Relaxed structures: KCN

Hydrostatic pressure was applied to KCN. The atoms and the lattice relaxed at each pressure.

KCN (Cc), relaxed in PBEsol (GPAW):
{"group": "Cc", "cell": {"a": 7.324, "b": 4.425, "c": 8.655, "beta": 109.01}, "sites": [["C", "4a", 0.2379, 0.3104, 0.7012], ["K", "4a", 0.0002, 0.1975, 0.9969], ["N", "4a", 0.2664, 0.1704, 0.8225]]}

KCN (Cc), at 0.5 GPa, relaxed in PBEsol (GPAW):
{"group": "Cc", "cell": {"a": 7.235, "b": 4.377, "c": 8.616, "beta": 108.99}, "sites": [["C", "4a", 0.2379, 0.3106, 0.7007], ["K", "4a", 0.0002, 0.1957, 0.9972], ["N", "4a", 0.2665, 0.1706, 0.8227]]}

KCN (Cc), at 0.5 GPa, relaxed in PBEsol+D3(BJ)-ATM (our DFT code):
{"group": "Cc", "cell": {"a": 7.125, "b": 4.343, "c": 8.573, "beta": 109.31}, "sites": [["C", "4a", 0.2389, 0.3124, 0.7008], ["K", "4a", 0.0004, 0.1927, 0.9979], ["N", "4a", 0.2652, 0.1675, 0.8219]]}

KCN (Cc), at 0.5 GPa, relaxed in r2SCAN (VASP):
{"group": "Cc", "cell": {"a": 7.342, "b": 4.487, "c": 8.572, "beta": 110.54}, "sites": [["C", "4a", 0.243, 0.3127, 0.7033], ["K", "4a", 0.0012, 0.1935, 0.998], ["N", "4a", 0.2603, 0.1616, 0.8193]]}

KCN (Cc), at 1 GPa, relaxed in PBEsol (GPAW) (doubtful):
{"group": "Cc", "cell": {"a": 7.155, "b": 4.444, "c": 8.325, "beta": 108.87}, "sites": [["C", "4a", 0.2338, 0.323, 0.7035], ["K", "4a", 0.0017, 0.1886, 0.9992], ["N", "4a", 0.269, 0.1534, 0.8179]]}

KCN (Cc), at 1.5 GPa, relaxed in PBEsol (GPAW) (doubtful):
{"group": "Cc", "cell": {"a": 7.078, "b": 4.48, "c": 8.114, "beta": 108.42}, "sites": [["C", "4a", 0.2295, 0.3298, 0.7057], ["K", "4a", 0.0022, 0.1857, 0.0004], ["N", "4a", 0.2728, 0.1457, 0.8145]]}

KCN (Cc), at 1.5 GPa, relaxed in PBEsol+D3(BJ)-ATM (our DFT code):
{"group": "Cc", "cell": {"a": 6.988, "b": 4.437, "c": 7.995, "beta": 107.41}, "sites": [["C", "4a", 0.2754, 0.1666, 0.7934], ["K", "4a", 0.4982, 0.3186, 0.4991], ["N", "4a", 0.2219, 0.3558, 0.6869]]}

KCN (Cc), at 1.5 GPa, relaxed in r2SCAN (VASP):
{"group": "Cc", "cell": {"a": 7.21, "b": 4.571, "c": 7.913, "beta": 107.29}, "sites": [["C", "4a", 0.2775, 0.1655, 0.7902], ["K", "4a", 0.4979, 0.3156, 0.4985], ["N", "4a", 0.2202, 0.3586, 0.6907]]}

KCN (Cc), at 1.5 GPa, relaxed in LDA (CP2K):
{"group": "Cc", "cell": {"a": 7.03, "b": 4.27, "c": 7.783, "beta": 104.75}, "sites": [["C", "4a", 0.284, 0.1643, 0.794], ["K", "4a", 0.4993, 0.3209, 0.4987], ["N", "4a", 0.2122, 0.3514, 0.6867]]}

KCN (Cc), at 2 GPa, relaxed in PBEsol (GPAW) (doubtful):
{"group": "Cc", "cell": {"a": 7.014, "b": 4.47, "c": 8.0, "beta": 107.93}, "sites": [["C", "4a", 0.2736, 0.167, 0.7934], ["K", "4a", 0.4979, 0.3167, 0.499], ["N", "4a", 0.2239, 0.3566, 0.687]]}

KCN (Cc), at 2 GPa, relaxed in PBEsol+D3(BJ)-ATM (our DFT code):
{"group": "Cc", "cell": {"a": 6.913, "b": 4.406, "c": 7.969, "beta": 107.23}, "sites": [["C", "4a", 0.2763, 0.1658, 0.7936], ["K", "4a", 0.4984, 0.3207, 0.4989], ["N", "4a", 0.2209, 0.3558, 0.6869]]}

KCN (Cc), at 2 GPa, relaxed in r2SCAN (VASP):
{"group": "Cc", "cell": {"a": 7.27, "b": 4.386, "c": 7.903, "beta": 104.65}, "sites": [["C", "4a", 0.2838, 0.1667, 0.7921], ["K", "4a", 0.4997, 0.3211, 0.4994], ["N", "4a", 0.212, 0.3494, 0.6879]]}

KCN (Cc), at 2 GPa, relaxed in LDA (CP2K):
{"group": "Cc", "cell": {"a": 7.036, "b": 4.201, "c": 7.732, "beta": 103.78}, "sites": [["C", "4a", 0.2861, 0.164, 0.794], ["K", "4a", 0.4997, 0.3237, 0.4986], ["N", "4a", 0.2097, 0.3502, 0.6868]]}
